Crystal record: NaLiSn2F6 (R3)

NaLiSn2F6 was modelled from NaLiSn2Cl6 (R3) by replacing Cl by F.

Method
The geometry is from PBEsol (our DFT code, 420 eV cutoff) under symmetry constraints. Values from the hybrid HSE06 (our DFT code), the machine-learned potential PET-MAD-S 1.6 and MS0 (VASP) follow a separate relaxation.

Computing times, on virtual CPUs of a shared AMD EPYC server
Method | k-points | One run
PBEsol (our DFT code) | 5×5×5 | 21 s on 1 CPU
r2SCAN (our DFT code) | 5×5×5 | 16 s on 1 CPU
MS0 (VASP) | 5×5×5 | not given
HSE06 (our DFT code) | 3×3×3 | 48 s on 1 CPU
HISS+SOC (our DFT code) | 3×3×3 | 3.3 min on 2 CPUs
PET-MAD-S 1.6 | n/a | under 1 s on 1 CPU
One run is the wall time to compute the 10-atom cell from scratch, at fixed geometry with those k-points, plus any analysis of its bands, orbitals and charges, which differs between methods. Semilocal runs correct the energies, forces and stresses of HSE06 (our DFT code) and HISS+SOC (our DFT code) for a coarse k-mesh, and a single run's time leaves them out.

MS0 is the first meta-GGA “made simple”. MS0 typically makes a semiconductor's gap 0.6 eV too narrow. The HSE06 k-mesh is coarse, which can put its gap about 0.05 eV off.

Properties
Band gap (eV): PBEsol gives 3.77, HSE06 gives 5.13, MS0 gives 4.19
Formation energy (eV/atom): PBEsol gives −2.469, HSE06 gives −2.537, PET-MAD-S 1.6 gives −2.664, MS0 gives −2.461
Volume per atom (Å³): PBEsol gives 15.22, HSE06 gives 16.44, PET-MAD-S 1.6 gives 15.37, MS0 gives 15.29
Mean static permittivity: PBEsol gives 8.9
Bulk modulus (GPa): PBEsol gives 18, PET-MAD-S 1.6 gives 20
Harmonic-mean electron mass (m_e): PBEsol gives 0.650, HSE06 gives 0.656, MS0 gives 0.643

In PBEsol the gap is direct; the valence edge is mainly Sn s and F p; the conduction edge is mainly Sn p.

Stability
At 0 K, PBEsol finds no imaginary vibration at the zone centre, though HSE06 finds almost no stiffness against one strain. r2SCAN in our DFT code and the hybrid HISS+SOC in our DFT code relax the crystal into a higher symmetry, or very nearly so.

Structure
Trigonal, R3 (No. 146, hexagonal axes), with a = 5.955 Å, c = 14.870 Å
Li 3a (0, 0, 0.4909)
Na 3a (0, 0, 0.9894)
F 9b (0.1107, 0.3094, 0.1053), 9b (0.0471, 0.5842, 0.2643)
Sn 3a (0, 0, 0.2001), 3a (0, 0, 0.6966)

Na has 6 F at 2.18 to 2.36 Å; Li has 6 F at 2.02 to 2.20 Å; Sn has 3 F at 2.12 to 2.15 Å.